Relaxed structures: ZrPd2In

Films of ZrPd2In with (110) faces were cut to different thicknesses. Each has the bulk's composition, and bare surfaces. The in-plane lattice was held at the bulk's, and all atoms relaxed.

ZrPd2In (P4/mmm), relaxed in r2SCAN (VASP):
{"group": "P4/mmm", "cell": {"a": 3.411, "c": 6.342}, "sites": [["In", "1d", 0.5, 0.5, 0.5], ["Pd", "2g", 0, 0, 0.2312], ["Zr", "1c", 0.5, 0.5, 0]]}

The (110) surface of ZrPd2In (P4/mmm), 4.8 Å film, relaxed in r2SCAN (VASP):
8
Lattice="6.3421 0 0 0 4.8235 0 0 0 15.3963" pbc="T T F"
In 3.171 0 6.328
Zr 0 0 6.493
Pd 1.51 2.412 6.736
Pd 4.832 2.412 6.736
Pd 1.51 0 8.66
Pd 4.832 0 8.66
Zr 0 2.412 8.903
In 3.171 2.412 9.069

The (110) surface of ZrPd2In (P4/mmm), 4.8 Å film, relaxed in PBEsol (GPAW):
8
Lattice="6.2493 0 0 0 4.7888 0 0 0 15.3963" pbc="T T F"
In 3.125 0 6.32
Zr 0 0 6.495
Pd 1.509 2.394 6.743
Pd 4.74 2.394 6.743
Pd 1.509 0 8.653
Pd 4.74 0 8.653
Zr 0 2.394 8.901
In 3.125 2.394 9.076

The (110) surface of ZrPd2In (P4/mmm), 7.2 Å film, relaxed in r2SCAN (VASP):
12
Lattice="6.3421 0 0 0 4.8235 0 0 0 17.7927" pbc="T T F"
In 3.171 0 6.448
Zr 0 0 6.49
Pd 1.508 2.412 6.668
Pd 4.834 2.412 6.668
Pd 1.413 0 8.896
Pd 4.929 0 8.896
Zr 0 2.412 8.896
In 3.171 2.412 8.896
Pd 1.508 2.412 11.125
Pd 4.834 2.412 11.125
Zr 0 0 11.302
In 3.171 0 11.344

The (110) surface of ZrPd2In (P4/mmm), 7.2 Å film, relaxed in PBEsol (GPAW):
12
Lattice="6.2493 0 0 0 4.7888 0 0 0 17.7927" pbc="T T F"
Zr 0 0 6.502
In 3.125 0 6.462
Pd 1.499 2.394 6.673
Pd 4.75 2.394 6.673
Pd 1.403 0 8.896
Pd 4.846 0 8.896
Zr 0 2.394 8.896
In 3.125 2.394 8.896
Pd 1.499 2.394 11.119
Pd 4.75 2.394 11.119
Zr 0 0 11.29
In 3.125 0 11.331

The (110) surface of ZrPd2In (P4/mmm), 9.6 Å film, relaxed in r2SCAN (VASP):
16
Lattice="6.3421 0 0 0 4.8235 0 0 0 20.189" pbc="T T F"
Zr 0 0 6.448
In 3.171 0 6.372
Pd 1.538 2.412 6.711
Pd 4.804 2.412 6.711
Pd 1.44 0 8.77
Pd 4.902 0 8.77
Zr 0 2.412 8.899
In 3.171 2.412 8.995
In 3.171 0 11.194
Zr 0 0 11.29
Pd 1.44 2.412 11.419
Pd 4.902 2.412 11.419
Pd 1.538 0 13.478
Pd 4.804 0 13.478
Zr 0 2.412 13.741
In 3.171 2.412 13.817

The (110) surface of ZrPd2In (P4/mmm), 9.6 Å film, relaxed in PBEsol (GPAW):
16
Lattice="6.2493 0 0 0 4.7888 0 0 0 20.189" pbc="T T F"
In 3.125 0 6.388
Zr 0 0 6.457
Pd 1.528 2.394 6.73
Pd 4.721 2.394 6.73
Pd 1.426 0 8.767
Pd 4.824 0 8.767
Zr 0 2.394 8.914
In 3.125 2.394 9.017
In 3.125 0 11.172
Zr 0 0 11.275
Pd 1.426 2.394 11.422
Pd 4.824 2.394 11.422
Pd 1.528 0 13.459
Pd 4.721 0 13.459
Zr 0 2.394 13.732
In 3.125 2.394 13.801
